Relaxed structures: CoNi6

Films of CoNi6 with (100) faces were cut to different thicknesses. Each has the bulk's composition, and bare surfaces. Indices refer to the conventional cell of the ordered crystal (C2/m). On the cubic axes of the simpler crystal in which Co and Ni aren't told apart, (100) is of the type {211}. The in-plane lattice was held at the bulk's, and all atoms relaxed.

The (100) surface of CoNi6 (C2/m), 5.0 Å film, spin-polarized, relaxed in PBEsol (VASP):
7
Lattice="2.4444 0 0 0 5.9976 0 0 0 17.2272" pbc="T T F"
Ni 1.222 0.922 6.596
Ni 0 4.981 7.268
Ni 1.222 2.985 7.852
Co 0 0.981 8.614
Ni 1.222 4.975 9.375
Ni 0 2.979 9.96
Ni 1.222 1.04 10.631

The (100) surface of CoNi6 (C2/m), 9.9 Å film, spin-polarized, relaxed in PBEsol (VASP):
14
Lattice="2.4444 0 0 0 5.9976 0 0 0 22.1802" pbc="T T F"
Ni 1.222 0.937 6.608
Ni 0 4.979 7.222
Ni 1.222 2.982 7.89
Co 0 0.983 8.618
Ni 1.222 4.97 9.317
Ni 0 2.959 10.023
Ni 1.222 0.968 10.737
Ni 0 4.975 11.443
Ni 1.222 2.983 12.157
Ni 0 0.973 12.863
Co 1.222 4.959 13.562
Ni 0 2.961 14.29
Ni 1.222 0.963 14.959
Ni 0 5.006 15.572

The (100) surface of CoNi6 (C2/m), 14.9 Å film, spin-polarized, relaxed in PBEsol (VASP):
21
Lattice="2.4444 0 0 0 5.9976 0 0 0 27.1331" pbc="T T F"
Ni 1.222 0.93 6.611
Ni 0 4.976 7.231
Ni 1.222 2.978 7.888
Co 0 0.979 8.621
Ni 1.222 4.968 9.328
Ni 0 2.958 10.017
Ni 1.222 0.969 10.739
Ni 0 4.977 11.456
Ni 1.222 2.978 12.137
Ni 0 0.963 12.879
Co 1.222 4.961 13.567
Ni 0 2.962 14.254
Ni 1.222 0.946 14.996
Ni 0 4.945 15.677
Ni 1.222 2.956 16.394
Ni 0 0.966 17.116
Ni 1.222 4.954 17.805
Co 0 2.946 18.512
Ni 1.222 0.947 19.245
Ni 0 4.947 19.902
Ni 1.222 2.994 20.522
